Relaxed structures: LiCdPSe4

Films of LiCdPSe4 with (100) faces were cut to different thicknesses. Each has the bulk's composition, and bare surfaces. The in-plane lattice was held at the bulk's, and all atoms relaxed.

LiCdPSe4 (I-4), relaxed in PBEsol:
{"group": "I-4", "cell": {"a": 6.176, "c": 9.631}, "sites": [["Cd", "2b", 0, 0, 0.5], ["Li", "2a", 0, 0, 0], ["P", "2d", 0, 0.5, 0.75], ["Se", "8g", 0.2164, 0.2699, 0.8594]]}

LiCdPSe4 (I-4), relaxed in r2SCAN+D3(BJ):
{"group": "I-4", "cell": {"a": 6.187, "c": 9.625}, "sites": [["Cd", "2b", 0, 0, 0.5], ["Li", "2a", 0, 0, 0], ["P", "2d", 0, 0.5, 0.75], ["Se", "8g", 0.2128, 0.2703, 0.8605]]}

The (100) surface of LiCdPSe4 (I-4), 6.2 Å film, relaxed in HSE06:
14
Lattice="6.276 0 0 0 9.7554 0 0 0 18.9295" pbc="T T F"
Se 5.21 1.131 6.544
Se 1.065 3.934 6.68
P 0.036 2.494 7.864
Cd 3.506 0.537 8.386
Li 2.756 4.236 8.447
Se 1.346 1.476 9.408
Se 4.857 3.263 9.406
Se 1.792 6.354 9.521
Se 4.557 8.141 9.523
Cd 5.908 5.415 10.544
Li 0.382 9.114 10.482
P 3.102 7.372 11.065
Se 2.073 8.812 12.249
Se 4.204 6.009 12.385

The (100) surface of LiCdPSe4 (I-4), 6.2 Å film, relaxed in PBEsol:
14
Lattice="6.1756 0 0 0 9.6313 0 0 0 18.9295" pbc="T T F"
Se 5.009 1.328 6.494
Se 0.884 4.188 6.957
P 6.123 2.542 7.944
Cd 3.477 0.476 8.369
Li 2.567 3.867 8.741
Se 4.524 7.892 9.267
Se 1.309 1.377 9.39
Se 1.779 6.193 9.539
Se 4.739 3.077 9.662
Li 0.521 8.683 10.188
Cd 5.786 5.292 10.56
P 3.14 7.357 10.985
Se 2.203 9.003 11.973
Se 4.254 6.143 12.436

The (100) surface of LiCdPSe4 (I-4), 6.2 Å film, relaxed in r2SCAN:
14
Lattice="6.2724 0 0 0 9.6819 0 0 0 18.9295" pbc="T T F"
Se 5.22 1.086 6.524
Se 1.049 3.94 6.652
P 0.029 2.488 7.821
Cd 3.535 0.558 8.407
Li 2.65 4.131 8.529
Se 1.359 1.498 9.396
Se 4.838 3.243 9.382
Se 1.777 6.339 9.534
Se 4.571 8.084 9.548
Li 0.486 8.972 10.4
Cd 5.874 5.399 10.523
P 3.107 7.329 11.109
Se 2.087 8.781 12.277
Se 4.189 5.927 12.406

The (100) surface of LiCdPSe4 (I-4), 6.2 Å film, relaxed in r2SCAN+D3(BJ):
14
Lattice="6.1879 0 0 0 9.6209 0 0 0 18.9295" pbc="T T F"
Se 5.148 1.062 6.509
Se 0.997 3.944 6.653
P 0.015 2.466 7.825
Cd 3.477 0.498 8.391
Li 2.663 4.188 8.445
Se 1.343 1.489 9.397
Se 4.735 3.19 9.39
Se 1.751 6.299 9.532
Se 4.547 8.001 9.539
Cd 5.805 5.309 10.539
Li 0.431 8.998 10.484
P 3.078 7.276 11.105
Se 2.097 8.754 12.277
Se 4.134 5.872 12.42

The (100) surface of LiCdPSe4 (I-4), 9.3 Å film, relaxed in HSE06:
21
Lattice="6.276 0 0 0 9.7554 0 0 0 22.0175" pbc="T T F"
Se 5.162 1.161 6.471
Se 1.224 3.75 6.54
P 0.067 2.465 7.79
Li 2.993 4.558 8.071
Cd 3.478 0.663 8.344
Se 4.864 3.386 9.211
Se 1.254 1.374 9.35
Se 1.809 6.177 9.611
Se 4.526 8.334 9.651
Cd 0 4.784 11.009
P 3.138 7.271 11.009
Li 0 9.568 11.009
Se 4.467 6.177 12.406
Se 1.75 8.334 12.367
Se 5.022 1.374 12.668
Se 1.412 3.386 12.806
Cd 2.798 0.663 13.674
Li 3.283 4.558 13.947
P 6.209 2.465 14.228
Se 1.114 1.161 15.546
Se 5.052 3.75 15.478

The (100) surface of LiCdPSe4 (I-4), 9.3 Å film, relaxed in PBEsol:
21
Lattice="6.1756 0 0 0 9.6313 0 0 0 22.0175" pbc="T T F"
Se 5.061 1.146 6.487
Se 1.094 3.851 6.604
P 0.037 2.456 7.829
Li 2.971 4.476 8.079
Cd 3.456 0.621 8.408
Se 4.716 3.258 9.322
Se 1.271 1.407 9.398
Se 1.754 6.076 9.578
Se 4.502 8.181 9.639
Cd 0 4.702 11.009
P 3.088 7.144 11.009
Li 0 9.482 11.009
Se 4.421 6.076 12.44
Se 1.673 8.181 12.379
Se 4.905 1.407 12.619
Se 1.46 3.258 12.695
Cd 2.719 0.621 13.61
Li 3.205 4.476 13.938
P 6.139 2.456 14.188
Se 5.082 3.851 15.413
Se 1.115 1.146 15.531

The (100) surface of LiCdPSe4 (I-4), 9.3 Å film, relaxed in r2SCAN:
21
Lattice="6.2724 0 0 0 9.6819 0 0 0 22.0175" pbc="T T F"
Se 5.184 1.09 6.488
Se 1.264 3.673 6.504
P 0.088 2.43 7.778
Li 3.018 4.61 7.996
Cd 3.492 0.72 8.388
Se 4.85 3.392 9.165
Se 1.257 1.382 9.396
Se 1.797 6.111 9.613
Se 4.517 8.265 9.635
Cd 0 4.707 11.009
P 3.136 7.205 11.009
Li 0 9.459 11.009
Se 4.475 6.111 12.405
Se 1.755 8.265 12.383
Se 5.015 1.382 12.622
Se 1.422 3.392 12.852
Cd 2.781 0.72 13.63
Li 3.254 4.61 14.021
P 6.184 2.43 14.24
Se 1.088 1.09 15.53
Se 5.009 3.673 15.513

The (100) surface of LiCdPSe4 (I-4), 9.3 Å film, relaxed in r2SCAN+D3(BJ):
21
Lattice="6.1879 0 0 0 9.6209 0 0 0 22.0175" pbc="T T F"
Se 5.114 1.075 6.492
Se 1.199 3.717 6.54
P 0.064 2.426 7.802
Li 3.01 4.626 7.969
Cd 3.439 0.667 8.396
Se 4.73 3.345 9.199
Se 1.241 1.391 9.419
Se 1.763 6.061 9.599
Se 4.487 8.184 9.638
Cd 0 4.646 11.009
P 3.094 7.138 11.009
Li 0 9.417 11.009
Se 4.425 6.061 12.418
Se 1.701 8.184 12.379
Se 4.947 1.391 12.599
Se 1.458 3.345 12.819
Cd 2.749 0.667 13.622
Li 3.178 4.626 14.049
P 6.124 2.426 14.216
Se 1.074 1.075 15.526
Se 4.989 3.717 15.478

The (100) surface of LiCdPSe4 (I-4), 12.4 Å film, relaxed in HSE06:
28
Lattice="6.276 0 0 0 9.7554 0 0 0 25.1056" pbc="T T F"
Se 5.171 1.14 6.467
Se 1.146 3.823 6.523
P 0.047 2.485 7.768
Li 2.934 4.521 8.086
Cd 3.484 0.624 8.342
Se 4.832 3.355 9.213
Se 1.285 1.456 9.333
Se 1.776 6.231 9.561
Se 4.55 8.307 9.627
Cd 6.235 4.835 10.934
Li 0.012 9.662 10.942
P 3.121 7.282 10.981
Se 1.775 8.435 12.284
Se 4.401 6.133 12.361
Se 5.013 1.255 12.745
Se 1.363 3.557 12.822
P 0.017 2.404 14.125
Li 3.126 4.784 14.163
Cd 3.179 9.713 14.171
Se 1.362 1.353 15.545
Se 4.864 3.429 15.478
Se 1.853 6.334 15.772
Se 4.582 8.232 15.893
Cd 5.93 5.502 16.764
Li 0.204 9.399 17.02
P 3.091 7.363 17.338
Se 4.243 6.018 18.639
Se 1.992 8.701 18.583

The (100) surface of LiCdPSe4 (I-4), 12.4 Å film, relaxed in PBEsol:
28
Lattice="6.1756 0 0 0 9.6313 0 0 0 25.1056" pbc="T T F"
Se 5.062 1.157 6.506
Se 0.927 4.019 6.674
P 6.157 2.509 7.851
Li 2.826 4.31 8.222
Cd 3.451 0.551 8.411
Se 1.32 1.523 9.387
Se 4.678 3.188 9.417
Se 1.705 6.129 9.545
Se 4.512 8.129 9.613
Li 0.01 9.573 10.895
Cd 6.131 4.767 10.968
P 3.048 7.167 11.002
Se 1.69 8.333 12.295
Se 4.35 6.064 12.412
Se 4.913 1.248 12.694
Se 1.398 3.518 12.811
P 0.04 2.351 14.104
Cd 3.132 9.582 14.137
Li 3.078 4.757 14.211
Se 4.751 3.313 15.492
Se 1.383 1.314 15.56
Se 1.768 6.339 15.719
Se 4.586 8.004 15.688
Cd 5.813 5.366 16.695
Li 0.261 9.126 16.884
P 3.107 7.324 17.254
Se 2.16 8.835 18.431
Se 4.202 5.972 18.6

The (100) surface of LiCdPSe4 (I-4), 12.4 Å film, relaxed in r2SCAN:
28
Lattice="6.2724 0 0 0 9.6819 0 0 0 25.1056" pbc="T T F"
Se 5.175 1.097 6.468
Se 1.155 3.783 6.497
P 0.052 2.461 7.756
Li 2.962 4.555 8.02
Cd 3.493 0.655 8.372
Se 4.809 3.348 9.189
Se 1.282 1.453 9.355
Se 1.771 6.171 9.563
Se 4.551 8.239 9.624
Cd 6.226 4.782 10.931
Li 0.012 9.575 10.944
P 3.121 7.217 10.99
Se 1.764 8.361 12.297
Se 4.411 6.077 12.379
Se 4.997 1.236 12.727
Se 1.372 3.52 12.808
P 0.015 2.376 14.116
Li 3.124 4.734 14.162
Cd 3.182 9.623 14.175
Se 1.365 1.33 15.543
Se 4.858 3.398 15.481
Se 1.854 6.294 15.75
Se 4.6 8.189 15.917
Cd 5.916 5.496 16.733
Li 0.174 9.396 17.086
P 3.084 7.302 17.35
Se 4.234 5.938 18.638
Se 1.981 8.623 18.608

The (100) surface of LiCdPSe4 (I-4), 12.4 Å film, relaxed in r2SCAN+D3(BJ):
28
Lattice="6.1879 0 0 0 9.6209 0 0 0 25.1056" pbc="T T F"
Se 5.126 1.069 6.507
Se 1.125 3.798 6.543
P 0.05 2.454 7.802
Li 2.969 4.589 7.998
Cd 3.448 0.622 8.409
Se 4.705 3.319 9.224
Se 1.277 1.472 9.415
Se 1.748 6.116 9.572
Se 4.518 8.159 9.641
Cd 6.14 4.733 10.95
Li 0.013 9.521 10.949
P 3.081 7.158 11.01
Se 1.708 8.289 12.307
Se 4.373 6.047 12.416
Se 4.909 1.236 12.69
Se 1.386 3.478 12.799
P 0.013 2.348 14.095
Li 3.081 4.711 14.156
Cd 3.142 9.543 14.156
Se 1.346 1.306 15.533
Se 4.764 3.349 15.465
Se 1.817 6.282 15.691
Se 4.577 8.13 15.881
Cd 5.834 5.433 16.697
Li 0.125 9.399 17.108
P 3.044 7.265 17.303
Se 4.156 5.879 18.599
Se 1.969 8.609 18.562

The (100) surface of LiCdPSe4 (I-4), 15.4 Å film, relaxed in HSE06:
35
Lattice="6.276 0 0 0 9.7554 0 0 0 28.1936" pbc="T T F"
Se 5.165 1.169 6.432
Se 1.163 3.823 6.5
P 0.05 2.495 7.745
Li 2.961 4.536 8.045
Cd 3.481 0.643 8.304
Se 4.842 3.373 9.19
Se 1.277 1.444 9.303
Se 1.792 6.217 9.537
Se 4.546 8.332 9.601
Cd 6.257 4.826 10.931
P 3.129 7.285 10.949
Li 0.001 9.673 10.938
Se 4.433 6.17 12.336
Se 1.756 8.399 12.263
Se 4.974 1.303 12.699
Se 1.391 3.514 12.787
P 0 2.411 14.097
Li 3.138 4.842 14.097
Cd 3.138 9.747 14.097
Se 4.885 3.514 15.406
Se 1.302 1.303 15.495
Se 1.843 6.17 15.857
Se 4.52 8.399 15.93
P 3.147 7.285 17.245
Cd 0.019 4.826 17.263
Li 6.275 9.673 17.256
Se 1.73 8.332 18.593
Se 4.484 6.217 18.656
Se 4.999 1.444 18.891
Se 1.434 3.373 19.004
Cd 2.795 0.643 19.889
Li 3.315 4.536 20.148
P 6.226 2.495 20.449
Se 5.113 3.823 21.693
Se 1.111 1.169 21.761

The (100) surface of LiCdPSe4 (I-4), 15.4 Å film, relaxed in PBEsol:
35
Lattice="6.1756 0 0 0 9.6313 0 0 0 28.1936" pbc="T T F"
Se 5.077 1.189 6.501
Se 0.985 4.007 6.667
P 0.014 2.52 7.856
Li 2.929 4.404 8.133
Cd 3.467 0.593 8.407
Se 1.321 1.509 9.394
Se 4.697 3.231 9.394
Se 1.752 6.102 9.556
Se 4.523 8.167 9.619
Li 0.014 9.581 10.934
Cd 6.16 4.761 10.991
P 3.078 7.169 11.001
Se 1.675 8.27 12.308
Se 4.411 6.117 12.426
Se 4.857 1.276 12.676
Se 1.414 3.419 12.767
P 0 2.351 14.097
Li 3.088 4.758 14.097
Cd 3.088 9.586 14.097
Se 4.761 3.419 15.426
Se 1.319 1.276 15.518
Se 1.765 6.117 15.768
Se 4.5 8.27 15.885
Cd 0.015 4.761 17.202
P 3.097 7.169 17.193
Li 6.162 9.581 17.259
Se 4.423 6.102 18.637
Se 1.653 8.167 18.575
Se 4.855 1.509 18.8
Se 1.478 3.231 18.799
Cd 2.709 0.593 19.787
Li 3.246 4.404 20.06
P 6.162 2.52 20.338
Se 5.191 4.007 21.527
Se 1.099 1.189 21.692

The (100) surface of LiCdPSe4 (I-4), 15.4 Å film, relaxed in r2SCAN:
35
Lattice="6.2724 0 0 0 9.6819 0 0 0 28.1936" pbc="T T F"
Se 5.174 1.121 6.438
Se 1.177 3.779 6.472
P 0.06 2.472 7.733
Li 2.986 4.578 7.98
Cd 3.491 0.685 8.339
Se 4.821 3.372 9.162
Se 1.277 1.45 9.331
Se 1.785 6.158 9.542
Se 4.543 8.268 9.598
Cd 6.25 4.768 10.933
Li 0.004 9.583 10.937
P 3.128 7.223 10.958
Se 1.743 8.325 12.28
Se 4.443 6.116 12.352
Se 4.967 1.283 12.684
Se 1.403 3.476 12.783
P 0 2.382 14.097
Li 3.136 4.802 14.097
Cd 3.136 9.672 14.097
Se 4.87 3.476 15.41
Se 1.305 1.283 15.509
Se 1.829 6.116 15.842
Se 4.53 8.325 15.914
P 3.144 7.223 17.235
Cd 0.023 4.768 17.261
Li 6.269 9.583 17.257
Se 1.73 8.268 18.596
Se 4.487 6.158 18.652
Se 4.995 1.45 18.862
Se 1.452 3.372 19.032
Cd 2.781 0.685 19.855
Li 3.286 4.578 20.214
P 6.213 2.472 20.46
Se 5.095 3.779 21.721
Se 1.099 1.121 21.755

The (100) surface of LiCdPSe4 (I-4), 15.4 Å film, relaxed in r2SCAN+D3(BJ):
35
Lattice="6.1879 0 0 0 9.6209 0 0 0 28.1936" pbc="T T F"
Se 5.127 1.098 6.496
Se 1.145 3.805 6.542
P 0.058 2.471 7.801
Li 2.996 4.614 7.977
Cd 3.449 0.652 8.394
Se 4.717 3.344 9.22
Se 1.275 1.473 9.409
Se 1.765 6.102 9.573
Se 4.512 8.19 9.633
Cd 6.163 4.722 10.973
P 3.09 7.166 11
Li 0.011 9.529 10.959
Se 1.687 8.253 12.31
Se 4.409 6.091 12.411
Se 4.89 1.274 12.67
Se 1.416 3.431 12.789
P 0 2.355 14.097
Li 3.094 4.77 14.097
Cd 3.094 9.597 14.097
Se 4.771 3.431 15.405
Se 1.298 1.274 15.524
Se 1.779 6.091 15.782
Se 4.501 8.253 15.883
Cd 0.025 4.722 17.221
P 3.098 7.166 17.193
Li 6.177 9.529 17.235
Se 4.423 6.102 18.62
Se 1.676 8.19 18.561
Se 4.913 1.473 18.784
Se 1.471 3.344 18.973
Cd 2.739 0.652 19.8
Li 3.191 4.614 20.216
P 6.13 2.471 20.393
Se 1.061 1.098 21.698
Se 5.043 3.805 21.652
